Relaxed structures: Mg2ZnO3

Hydrostatic pressure was applied to Mg2ZnO3. The atoms and the lattice relaxed at each pressure.

Mg2ZnO3 (Immm), relaxed in optB88-vdW (SIESTA):
{"group": "Immm", "cell": {"a": 3.031, "b": 4.277, "c": 9.071}, "sites": [["Mg", "4i", 0, 0, 0.1655], ["O", "2b", 0, 0.5, 0.5], ["O", "4j", 0, 0.5, 0.1708], ["Zn", "2c", 0, 0, 0.5]]}

Mg2ZnO3 (Immm), at 2 GPa, relaxed in r2SCAN (VASP):
{"group": "Immm", "cell": {"a": 2.978, "b": 4.205, "c": 8.925}, "sites": [["Mg", "4i", 0, 0, 0.1658], ["O", "2b", 0, 0.5, 0.5], ["O", "4j", 0, 0.5, 0.1713], ["Zn", "2c", 0, 0, 0.5]]}

Mg2ZnO3 (Immm), at 2 GPa, relaxed in PBEsol (VASP):
{"group": "Immm", "cell": {"a": 2.985, "b": 4.213, "c": 8.935}, "sites": [["Mg", "4i", 0, 0, 0.1655], ["O", "2b", 0, 0.5, 0.5], ["O", "4j", 0, 0.5, 0.1709], ["Zn", "2c", 0, 0, 0.5]]}

Mg2ZnO3 (Immm), at 2 GPa, relaxed in optB88-vdW (SIESTA):
{"group": "Immm", "cell": {"a": 3.019, "b": 4.256, "c": 9.034}, "sites": [["Mg", "4i", 0, 0, 0.1654], ["O", "2b", 0, 0.5, 0.5], ["O", "4j", 0, 0.5, 0.1708], ["Zn", "2c", 0, 0, 0.5]]}

Mg2ZnO3 (Immm), at 4 GPa, relaxed in r2SCAN (VASP):
{"group": "Immm", "cell": {"a": 2.968, "b": 4.19, "c": 8.894}, "sites": [["Mg", "4i", 0, 0, 0.1658], ["O", "2b", 0, 0.5, 0.5], ["O", "4j", 0, 0.5, 0.1714], ["Zn", "2c", 0, 0, 0.5]]}

Mg2ZnO3 (Immm), at 4 GPa, relaxed in PBEsol (VASP):
{"group": "Immm", "cell": {"a": 2.974, "b": 4.197, "c": 8.902}, "sites": [["Mg", "4i", 0, 0, 0.1655], ["O", "2b", 0, 0.5, 0.5], ["O", "4j", 0, 0.5, 0.171], ["Zn", "2c", 0, 0, 0.5]]}

Mg2ZnO3 (Immm), at 4 GPa, relaxed in optB88-vdW (SIESTA):
{"group": "Immm", "cell": {"a": 3.005, "b": 4.24, "c": 8.995}, "sites": [["Mg", "4i", 0, 0, 0.1654], ["O", "2b", 0, 0.5, 0.5], ["O", "4j", 0, 0.5, 0.1709], ["Zn", "2c", 0, 0, 0.5]]}

Mg2ZnO3 (Immm), at 8 GPa, relaxed in r2SCAN (VASP):
{"group": "Immm", "cell": {"a": 2.949, "b": 4.162, "c": 8.837}, "sites": [["Mg", "4i", 0, 0, 0.1658], ["O", "2b", 0, 0.5, 0.5], ["O", "4j", 0, 0.5, 0.1715], ["Zn", "2c", 0, 0, 0.5]]}

Mg2ZnO3 (Immm), at 8 GPa, relaxed in PBEsol (VASP):
{"group": "Immm", "cell": {"a": 2.954, "b": 4.168, "c": 8.841}, "sites": [["Mg", "4i", 0, 0, 0.1655], ["O", "2b", 0, 0.5, 0.5], ["O", "4j", 0, 0.5, 0.1711], ["Zn", "2c", 0, 0, 0.5]]}

Mg2ZnO3 (Immm), at 8 GPa, relaxed in optB88-vdW (SIESTA):
{"group": "Immm", "cell": {"a": 2.982, "b": 4.213, "c": 8.923}, "sites": [["Mg", "4i", 0, 0, 0.1656], ["O", "2b", 0, 0.5, 0.5], ["O", "4j", 0, 0.5, 0.1709], ["Zn", "2c", 0, 0, 0.5]]}
